Relaxed structures: ZrV2SnSe8

In ZrV2SnSe8, one V atom in 4 (site 1 of 2) was replaced by Hf or Ta. All runs used one cell of 24 atoms, in which the atoms and the lattice relaxed.

ZrV2SnSe8 (P2/m), spin-polarized, relaxed in rVV10:
{"group": "P2/m", "cell": {"a": 6.553, "b": 3.646, "c": 12.056, "beta": 90.79}, "sites": [["Se", "2m", 0.3213, 0, 0.1314], ["Se", "2m", 0.3519, 0, 0.6264], ["Se", "2n", 0.1496, 0.5, 0.8738], ["Se", "2n", 0.1987, 0.5, 0.369], ["Sn", "1c", 0, 0, 0.5], ["V", "1a", 0, 0, 0], ["V", "1h", 0.5, 0.5, 0.5], ["Zr", "1e", 0.5, 0.5, 0]]}

Hf substituting for V (site 1 of 2) in ZrV2SnSe8 (P2/m), 1 in 4, spin-polarized, relaxed in rVV10:
{"group": "C2/m", "cell": {"a": 13.216, "b": 7.438, "c": 13.678, "beta": 118.72}, "sites": [["Hf", "2a", 0, 0, 0], ["Se", "4i", 0.0936, 0.5, 0.8712], ["Se", "4i", 0.0977, 0, 0.8652], ["Se", "4i", 0.1253, 0.5, 0.6285], ["Se", "4i", 0.1448, 0, 0.6213], ["Se", "8j", 0.0874, 0.2532, 0.3723], ["Se", "8j", 0.1452, 0.2583, 0.1302], ["Sn", "4i", 0.2464, 0.5, 0.519], ["V", "2b", 0, 0.5, 0], ["V", "4h", 0, 0.2234, 0.5], ["Zr", "4e", 0.25, 0.25, 0]]}

Ta substituting for V (site 1 of 2) in ZrV2SnSe8 (P2/m), 1 in 4, spin-polarized, relaxed in rVV10:
{"group": "C2/m", "cell": {"a": 13.111, "b": 7.395, "c": 13.713, "beta": 118.41}, "sites": [["Se", "4i", 0.094, 0, 0.8671], ["Se", "4i", 0.0951, 0.5, 0.8696], ["Se", "4i", 0.1251, 0, 0.6264], ["Se", "4i", 0.1456, 0.5, 0.6239], ["Se", "8j", 0.0873, 0.2497, 0.3715], ["Se", "8j", 0.1426, 0.2515, 0.129], ["Sn", "4i", 0.2452, 0, 0.5152], ["Ta", "2a", 0, 0, 0], ["V", "2b", 0, 0.5, 0], ["V", "4h", 0, 0.2776, 0.5], ["Zr", "4e", 0.25, 0.25, 0]]}
